Relaxed structures: SnWS4

Biaxial strain was applied to SnWS4 in the (001) plane. Positive strain is tensile. Indices refer to the conventional cell of the ordered crystal (Imma). The atoms and the rest of the lattice relaxed, so that the only stress is the imposed one.

SnWS4 (Imma), +0.5% biaxial strain in the (001) plane, relaxed in PBE:
{"group": "Imma", "cell": {"a": 6.81, "b": 7.816, "c": 10.806}, "sites": [["S", "8h", 0, 0.0256, 0.2543], ["S", "8i", 0.2329, 0.25, 0.0303], ["Sn", "4b", 0, 0, 0.5], ["W", "4c", 0.25, 0.25, 0.25]]}

SnWS4 (Imma), +1% biaxial strain in the (001) plane, relaxed in PBE:
{"group": "Imma", "cell": {"a": 6.844, "b": 7.855, "c": 10.772}, "sites": [["S", "8h", 0, 0.0273, 0.2537], ["S", "8i", 0.2342, 0.25, 0.0297], ["Sn", "4b", 0, 0, 0.5], ["W", "4c", 0.25, 0.25, 0.25]]}

SnWS4 (Imma), +1.5% biaxial strain in the (001) plane, relaxed in PBE:
{"group": "Imma", "cell": {"a": 6.877, "b": 7.894, "c": 10.736}, "sites": [["S", "8h", 0, 0.029, 0.253], ["S", "8i", 0.2356, 0.25, 0.029], ["Sn", "4b", 0, 0, 0.5], ["W", "4c", 0.25, 0.25, 0.25]]}

SnWS4 (Imma), +1.5% biaxial strain in the (001) plane, other dimensions held, relaxed in PBE:
{"group": "Imma", "cell": {"a": 6.877, "b": 7.894, "c": 10.841}, "sites": [["S", "8h", 0, 0.0291, 0.2543], ["S", "8i", 0.2351, 0.25, 0.031], ["Sn", "4b", 0, 0, 0.5], ["W", "4c", 0.25, 0.25, 0.25]]}
